Relaxed structures: HfTiO4

Films of HfTiO4 with (100) faces were cut to different thicknesses. Each has the bulk's composition, and bare surfaces. The in-plane lattice was held at the bulk's, and all atoms relaxed.

The (100) surface of HfTiO4 (I-4m2), 3.9 Å film, relaxed in PBE (VASP):
12
Lattice="3.9106 0 0 0 10.1488 0 0 0 14.9553" pbc="T T F"
O 0 0.77 5.854
O 1.955 3.22 6.334
Hf 0 2.646 6.617
O 1.955 6.633 6.699
Ti 0 10.095 7.442
O 0 4.544 7.479
Ti 1.955 5.021 7.513
O 1.955 9.618 7.477
O 0 1.559 8.256
Hf 1.955 7.721 8.339
O 0 8.295 8.622
O 1.955 5.845 9.101

The (100) surface of HfTiO4 (I-4m2), 5.9 Å film, relaxed in PBE (VASP):
18
Lattice="3.9106 0 0 0 10.1488 0 0 0 16.9106" pbc="T T F"
O 1.955 2.998 6.057
O 0 4.753 6.256
O 1.955 6.849 6.47
Hf 0 2.595 6.577
Ti 1.955 5.1 6.583
O 0 0.642 6.875
O 0 2.969 8.455
O 1.955 5.204 8.455
Hf 1.955 7.449 8.455
O 0 7.915 8.455
O 1.955 9.501 8.455
Ti 0 9.891 8.455
O 0 0.642 10.036
Hf 0 2.595 10.334
Ti 1.955 5.1 10.327
O 1.955 6.849 10.44
O 0 4.753 10.655
O 1.955 2.998 10.854

The (100) surface of HfTiO4 (I-4m2), 7.8 Å film, relaxed in PBE (VASP):
24
Lattice="3.9106 0 0 0 10.1488 0 0 0 18.866" pbc="T T F"
O 1.955 3.019 6.133
O 0 0.542 6.473
O 1.955 6.81 6.451
Hf 0 2.552 6.576
O 0 4.655 6.654
Ti 1.955 5.084 6.838
Ti 0 0.01 8.194
Hf 1.955 7.626 8.327
O 0 8.164 8.27
O 1.955 9.764 8.315
O 0 2.14 8.482
O 1.955 5.454 8.605
O 0 0.379 10.261
O 1.955 7.214 10.384
Hf 0 2.552 10.539
O 1.955 3.09 10.596
O 0 4.689 10.551
Ti 1.955 5.084 10.672
Ti 0 0.009 12.028
O 1.955 9.729 12.212
Hf 1.955 7.626 12.29
O 0 1.736 12.415
O 1.955 5.617 12.393
O 0 8.093 12.733
